Relaxed structures: Ba3In2WO9

One point defect at a time was put into Ba3In2WO9: Ba vacancy (site 1 of 2); Ba vacancy (site 2 of 2); In-on-Ba antisite (site 2 of 2). The perfect cell has 45 atoms. Its lattice was held, and the atoms relaxed.

Ba3In2WO9 (P-3m1), relaxed in r2SCAN+rVV10:
{"group": "P-3m1", "cell": {"a": 5.87, "c": 7.19}, "sites": [["Ba", "1a", 0, 0, 0], ["Ba", "2d", "1/3", "2/3", 0.6871], ["In", "2d", "1/3", "2/3", 0.168], ["O", "3e", 0, 0.5, 0], ["O", "6i", 0.1555, 0.3111, 0.3476], ["W", "1b", 0, 0, 0.5]]}

A neutral Ba vacancy (site 1 of 2) in Ba3In2WO9 (P-3m1), 45-atom cell, spin-polarized, relaxed in r2SCAN:
{"group": "R-3", "cell": {"a": 10.204, "c": 21.646}, "sites": [["Ba", "6c", 0, 0, 0.3325], ["Ba", "18f", 0.0005, 0.3327, 0.8939], ["In", "18f", 0.0012, 0.6725, 0.9431], ["O", "9e", 0, 0.5, 0], ["O", "18f", 0.0007, 0.8417, 0.8815], ["O", "18f", 0.0011, 0.8451, 0.2178], ["O", "18f", 0.0025, 0.1572, 0.4495], ["O", "18f", 0.0218, 0.5117, 0.3331], ["W", "3b", 0, 0, 0.5], ["W", "6c", 0, 0, 0.1653]]}

A neutral Ba vacancy (site 1 of 2) in Ba3In2WO9 (P-3m1), 45-atom cell, spin-polarized, relaxed in PBEsol:
{"group": "R-3", "cell": {"a": 10.162, "c": 21.547}, "sites": [["Ba", "6c", 0, 0, 0.3325], ["Ba", "18f", 0.0005, 0.6678, 0.7722], ["In", "18f", 0.0007, 0.6723, 0.9429], ["O", "9e", 0, 0.5, 0], ["O", "18f", 0.0011, 0.8414, 0.8814], ["O", "18f", 0.0016, 0.8452, 0.2182], ["O", "18f", 0.0032, 0.1579, 0.4494], ["O", "18f", 0.0237, 0.512, 0.3329], ["W", "3b", 0, 0, 0.5], ["W", "6c", 0, 0, 0.1655]]}

A neutral Ba vacancy (site 1 of 2) in Ba3In2WO9 (P-3m1), 45-atom cell, spin-polarized, relaxed in r2SCAN+rVV10:
{"group": "R-3", "cell": {"a": 10.167, "c": 21.571}, "sites": [["Ba", "6c", 0, 0, 0.3326], ["Ba", "18f", 0.0003, 0.3326, 0.8939], ["In", "18f", 0.0014, 0.6726, 0.943], ["O", "9e", 0, 0.5, 0], ["O", "18f", 0.0008, 0.8414, 0.8816], ["O", "18f", 0.0014, 0.8449, 0.2179], ["O", "18f", 0.0025, 0.1575, 0.4494], ["O", "18f", 0.0218, 0.5122, 0.3332], ["W", "3b", 0, 0, 0.5], ["W", "6c", 0, 0, 0.1653]]}

A neutral Ba vacancy (site 2 of 2) in Ba3In2WO9 (P-3m1), 45-atom cell, spin-polarized, relaxed in r2SCAN:
{"group": "R3", "cell": {"a": 10.204, "c": 21.646}, "sites": [["Ba", "3a", 0, 0, 0.223], ["Ba", "3a", 0, 0, 0.8915], ["Ba", "9b", 0.0014, 0.6695, 0.666], ["Ba", "9b", 0.0022, 0.3347, 0.7752], ["In", "3a", 0, 0, 0.0552], ["In", "3a", 0, 0, 0.3973], ["In", "3a", 0, 0, 0.7199], ["In", "9b", 0.0074, 0.3398, 0.2744], ["O", "9b", 0.0007, 0.8151, 0.4468], ["O", "9b", 0.0062, 0.827, 0.783], ["O", "9b", 0.0096, 0.1738, 0.9985], ["O", "9b", 0.0117, 0.5197, 0.8837], ["O", "9b", 0.1566, 0.8137, 0.5511], ["O", "9b", 0.1589, 0.6711, 0.7809], ["O", "9b", 0.1594, 0.4813, 0.3409], ["O", "9b", 0.1617, 0.0023, 0.3329], ["O", "9b", 0.1625, 0.8263, 0.883], ["W", "9b", 0.0005, 0.6679, 0.8335]]}

A neutral Ba vacancy (site 2 of 2) in Ba3In2WO9 (P-3m1), 45-atom cell, spin-polarized, relaxed in PBEsol:
{"group": "R3", "cell": {"a": 10.162, "c": 21.547}, "sites": [["Ba", "3a", 0, 0, 0.5578], ["Ba", "3a", 0, 0, 0.8923], ["Ba", "9b", 0.0005, 0.3324, 0.7749], ["Ba", "9b", 0.0005, 0.6685, 0.3329], ["In", "3a", 0, 0, 0.0617], ["In", "3a", 0, 0, 0.3872], ["In", "3a", 0, 0, 0.7232], ["In", "9b", 0.0074, 0.3393, 0.9409], ["O", "9b", 0.0017, 0.8156, 0.1131], ["O", "9b", 0.0059, 0.8278, 0.4495], ["O", "9b", 0.0086, 0.1715, 0.6649], ["O", "9b", 0.0123, 0.5204, 0.5506], ["O", "9b", 0.157, 0.4829, 0.0081], ["O", "9b", 0.1574, 0.8135, 0.2181], ["O", "9b", 0.1588, 0.6716, 0.4472], ["O", "9b", 0.163, 0.8275, 0.5494], ["O", "9b", 0.1667, 0.0062, 0.9996], ["W", "9b", 0.0006, 0.6684, 0.5001]]}

A neutral Ba vacancy (site 2 of 2) in Ba3In2WO9 (P-3m1), 45-atom cell, spin-polarized, relaxed in r2SCAN+rVV10:
{"group": "R3", "cell": {"a": 10.167, "c": 21.571}, "sites": [["Ba", "3a", 0, 0, 0.5582], ["Ba", "3a", 0, 0, 0.8898], ["Ba", "9b", 0.0014, 0.6651, 0.9994], ["Ba", "9b", 0.0019, 0.3348, 0.4419], ["In", "3a", 0, 0, 0.0639], ["In", "3a", 0, 0, 0.3867], ["In", "3a", 0, 0, 0.722], ["In", "9b", 0.0075, 0.3398, 0.9411], ["O", "9b", 0.0008, 0.8154, 0.1133], ["O", "9b", 0.0062, 0.8275, 0.4497], ["O", "9b", 0.0097, 0.174, 0.6652], ["O", "9b", 0.0115, 0.5192, 0.5504], ["O", "9b", 0.1571, 0.8144, 0.2178], ["O", "9b", 0.1592, 0.6712, 0.4476], ["O", "9b", 0.1594, 0.4812, 0.0076], ["O", "9b", 0.1617, 0.0024, 0.9994], ["O", "9b", 0.1625, 0.8264, 0.5498], ["W", "9b", 0.0005, 0.668, 0.5002]]}

A neutral In-on-Ba antisite (site 2 of 2) in Ba3In2WO9 (P-3m1), 45-atom cell, spin-polarized, relaxed in r2SCAN:
{"group": "R3", "cell": {"a": 10.204, "c": 21.646}, "sites": [["Ba", "3a", 0, 0, 0.2281], ["Ba", "3a", 0, 0, 0.8954], ["Ba", "9b", 0, 0.3359, 0.7733], ["Ba", "9b", 0.0005, 0.6626, 0.6668], ["In", "3a", 0, 0, 0.0561], ["In", "3a", 0, 0, 0.3906], ["In", "3a", 0, 0, 0.5909], ["In", "3a", 0, 0, 0.7276], ["In", "9b", 0.0001, 0.3335, 0.9429], ["O", "9b", 0, 0.1568, 0.6602], ["O", "9b", 0.0047, 0.515, 0.8834], ["O", "9b", 0.005, 0.8248, 0.7806], ["O", "9b", 0.0055, 0.1714, 0.3344], ["O", "9b", 0.1495, 0.6677, 0.1131], ["O", "9b", 0.1578, 0.8244, 0.8835], ["O", "9b", 0.1579, 0.8175, 0.5492], ["O", "9b", 0.1582, 0.669, 0.7825], ["O", "9b", 0.1666, 0.4957, 0.6671], ["W", "9b", 0.0022, 0.6677, 0.1666]]}

A neutral In-on-Ba antisite (site 2 of 2) in Ba3In2WO9 (P-3m1), 45-atom cell, spin-polarized, relaxed in PBEsol:
{"group": "R3", "cell": {"a": 10.162, "c": 21.547}, "sites": [["Ba", "3a", 0, 0, 0.5629], ["Ba", "3a", 0, 0, 0.8956], ["Ba", "9b", 0.0003, 0.6625, 0.3335], ["Ba", "9b", 0.0032, 0.3334, 0.7727], ["In", "3a", 0, 0, 0.0577], ["In", "3a", 0, 0, 0.2571], ["In", "3a", 0, 0, 0.3945], ["In", "3a", 0, 0, 0.7231], ["In", "9b", 0.0003, 0.3334, 0.9425], ["O", "9b", 0.0002, 0.1573, 0.3273], ["O", "9b", 0.0047, 0.5145, 0.5502], ["O", "9b", 0.0061, 0.8251, 0.4471], ["O", "9b", 0.0062, 0.1718, 0.0011], ["O", "9b", 0.1498, 0.668, 0.7794], ["O", "9b", 0.1578, 0.8243, 0.5505], ["O", "9b", 0.1588, 0.6692, 0.4491], ["O", "9b", 0.1589, 0.8181, 0.2158], ["O", "9b", 0.1665, 0.4957, 0.3339], ["W", "9b", 0.0017, 0.6676, 0.8332]]}

A neutral In-on-Ba antisite (site 2 of 2) in Ba3In2WO9 (P-3m1), 45-atom cell, spin-polarized, relaxed in r2SCAN+rVV10:
{"group": "R3", "cell": {"a": 10.167, "c": 21.571}, "sites": [["Ba", "3a", 0, 0, 0.562], ["Ba", "3a", 0, 0, 0.8949], ["Ba", "9b", 0.0005, 0.6627, 0.3334], ["Ba", "9b", 0.0022, 0.3334, 0.7732], ["In", "3a", 0, 0, 0.0574], ["In", "3a", 0, 0, 0.257], ["In", "3a", 0, 0, 0.3941], ["In", "3a", 0, 0, 0.7229], ["In", "9b", 0.0001, 0.3335, 0.6095], ["O", "9b", 0, 0.509, 0.217], ["O", "9b", 0.0002, 0.1569, 0.3269], ["O", "9b", 0.0041, 0.5142, 0.5502], ["O", "9b", 0.0048, 0.8248, 0.4473], ["O", "9b", 0.0056, 0.1714, 0.001], ["O", "9b", 0.15, 0.6677, 0.7797], ["O", "9b", 0.1584, 0.6687, 0.4493], ["O", "9b", 0.1584, 0.8183, 0.216], ["O", "9b", 0.1667, 0.4956, 0.3339], ["W", "9b", 0.0025, 0.6677, 0.8333]]}
